Trigonal LaPb2BiO6 from first principles

LaPb2BiO6 was derived from LaSn2TaO6 (R-3; itself made from Ba2LaTaO6 by substitution) by replacing Ta by Bi, then replacing Sn by Pb.

Structure relaxed by r2SCAN in the program VASP. Also run on that structure: the hybrid PBE0@PBE (GPAW). Relaxed separately: PBEsol (VASP).

Computing times, on virtual CPUs of a shared Intel Xeon server
Method | k-points | One run
r2SCAN (VASP) | 7×7×7 | not given
PBEsol (VASP) | 7×7×7 | not given
mBJ (VASP) | 7×7×7 | not given
PBE0@PBE (GPAW) | 4×4×4 | 6.8 min on 8 CPUs
One run is the wall time to compute the 10-atom cell from scratch, at fixed geometry with those k-points, plus any analysis of its bands, orbitals and charges, which differs between methods.

Spin-orbit coupling is left out of the properties listed below, though the crystal holds Bi and Pb.

The crystal is trigonal (R-3). Its primitive cell in extended XYZ format, in Å:
10
Lattice="3.1437 4.8571 1.815 0 4.8571 -3.6301 -3.1437 4.8571 1.815" pbc="T T T"
O 1.088 5.959 1.241
O -1.618 5.959 0.322
O 0.531 5.959 -1.563
O -1.088 8.613 -1.241
O -0.531 8.613 1.563
O 1.618 8.613 -0.322
Pb 0 10.548 0
Pb 0 4.023 0
La 0 0 0
Bi 0 7.286 0

La has 6 O at 2.40 Å; Bi has 6 O at 2.12 Å; Pb has 6 O at 2.54 to 2.64 Å.

Property | Method and value
Band gap (eV) | r2SCAN gives 2.05, PBE0@PBE gives 3.53, PBEsol gives 1.54
Formation energy (eV/atom) | r2SCAN gives −1.794, PBEsol gives −1.681
Volume per atom (Å³) | r2SCAN gives 16.63, PBEsol gives 16.41
Harmonic-mean electron mass (m_e) | r2SCAN gives 0.580
Harmonic-mean hole mass (m_e) | r2SCAN gives 2.31

In r2SCAN the gap is indirect; the valence edge is mainly O p; the conduction edge is mainly O p and Bi s.

At 0 K, the machine-learned potential PET-OMat-S finds no imaginary vibration in a supercell of 80 atoms.